Cubic KNaMnH6 from first principles

This crystal was built from K2MnH6 (Fm-3m) by replacing 50% of the K by Na in an ordered pattern.

Structure relaxed by PBEsol in the program VASP. Also run on that structure: the hybrid HSE06 (Quantum ESPRESSO). Relaxed separately: the machine-learned potential SevenNet-0.

Computing times, on virtual CPUs of a shared Intel Xeon server
Method | k-points | One run
PBEsol (VASP) | 5×5×5 | not given
r2SCAN (GPAW) | 5×5×5 | 97 s on 2 CPUs
mTASK (VASP) | 5×5×5 | not given
HSE06 (Quantum ESPRESSO) | 3×3×3 | not given
DD-r2SCANH (VASP) | 3×3×3 | not given
RPA@r2SCAN (VASP) | n/a | not given
HSE06+BSE (VASP) | 5×5×5 | not given
SevenNet-0 | n/a | under 1 s on 1 CPU
PBEsol+DMFT (w2dynamics) | 12×12×12 | not given
One run is the wall time to compute the 9-atom cell from scratch, at fixed geometry with those k-points, plus any analysis of its bands, orbitals and charges, which differs between methods. One run of DD-r2SCANH (VASP) leaves out the run for its permittivity. The time of a method with +BSE in its name includes its semilocal bands and screening, but not the run whose gap it borrows. The RPA's time for a cell covers about twenty starts of its program, on the primitive cell and several k-meshes, which count as one run. DMFT's k-points and times are for primitive cells, which can have fewer atoms, and one run covers its bands and all the iterations of its loop.

The HSE06 k-mesh misses a band edge, which was reached by a step of 0.11 eV along the PBEsol bands. The formation energy's elemental references include antiferromagnetic fcc Mn. Bulk KNaMnH6 was computed with parallel spins. At its relaxed geometry under PBEsol, the lower of two antiparallel starts ends within 15 meV per magnetic atom, so the true order is left open.

{"space_group": "F-43m (No. 216)", "abc_angstrom": [7.716, 7.716, 7.716], "angles": [90, 90, 90], "sites": [["H", "24f", 0, 0, 0.2125], ["Na", "4d", 0.25, 0.25, 0.75], ["K", "4c", 0.25, 0.25, 0.25], ["Mn", "4a", 0, 0, 0]]}

Band gap (eV): PBEsol gives 2.14, HSE06 gives 4.43
Formation energy (eV/atom): PBEsol gives −0.067, SevenNet-0 gives −0.103
Spin moment per atom (μB): PBEsol gives 0.33, HSE06 gives 0.33
Volume per atom (Å³): PBEsol gives 12.76, SevenNet-0 gives 12.55
Bulk modulus (GPa): PBEsol gives 18

In PBEsol the valence edge is mainly H s and Mn p; the conduction edge is mainly Mn d. The hybrid DD-r2SCANH in the program VASP disagrees on the band gap, giving 5.58 eV. Dynamical mean-field theory (PBEsol+DMFT in w2dynamics; U = 6 eV and J = 0.76 eV on Mn d) describes the paramagnet at 600 K. Such results depend on U and J, and a gap is typically 0.6 eV off. The paramagnet is an insulator, whose states are 1% Mn d just below the gap and 96% just above. It has a gap of about 2.7 eV and unscreened d moments of up to 3.3 μB. Excitons were added by the Bethe-Salpeter equation (HSE06+BSE, in VASP), on r2SCAN bands moved rigidly to the gap of HSE06. In tests, such excitons' binding energies lay 10 to 90% above those of published calculations. The ions are held still. In a polar crystal their screening weakens the real binding, at times severalfold if it is well under 1 eV. In a magnet the binding energy is rough, and excitons that flip a spin are left out. HSE06's gap is often 1 to 3 eV too narrow in a wide-gap crystal, and about 1 eV in a thin film, which puts the excitons too low by as much, and an index up to 15% too high. In HSE06+BSE, the lowest direct exciton's binding energy is 2.88 eV and the lowest bright exciton's energy is 1.79 eV. The binding energy counts from the smallest direct gap, and that exciton is dark or weak.

At 0 K, PBEsol finds it unstable, with imaginary vibration at the zone centre (down to 215i cm⁻¹), though r2SCAN in the program GPAW finds no imaginary vibration at the zone centre. The RPA's numerical error is about 5 meV per atom in a crystal with a clear gap and 15 in one without (40 in a magnetic metal), or at times three times that, so it doesn't resolve smaller differences. Its formation energies count from magnetic elements whose own energies can be 0.1 to 0.2 eV per atom off. In RPA@r2SCAN (VASP), at the PBEsol geometry and so with some strain energy, this crystal's formation energy from the elements is −0.100 eV/atom.